Relaxed structures: MoReTe4

In MoReTe4, every Mo atom was replaced by Ti or W. Each began in the structure of MoReTe4, and the atoms and the lattice relaxed within its symmetry.

TiReTe4 (P-6m2), unstable to distortion according to a learned potential, relaxed in rev-vdW-DF2 (VASP):
{"group": "P-6m2", "cell": {"a": 3.681, "c": 13.443}, "sites": [["Re", "1c", "1/3", "2/3", 0], ["Te", "2g", 0, 0, 0.1254], ["Te", "2h", "1/3", "2/3", 0.3672], ["Ti", "1b", 0, 0, 0.5]]}
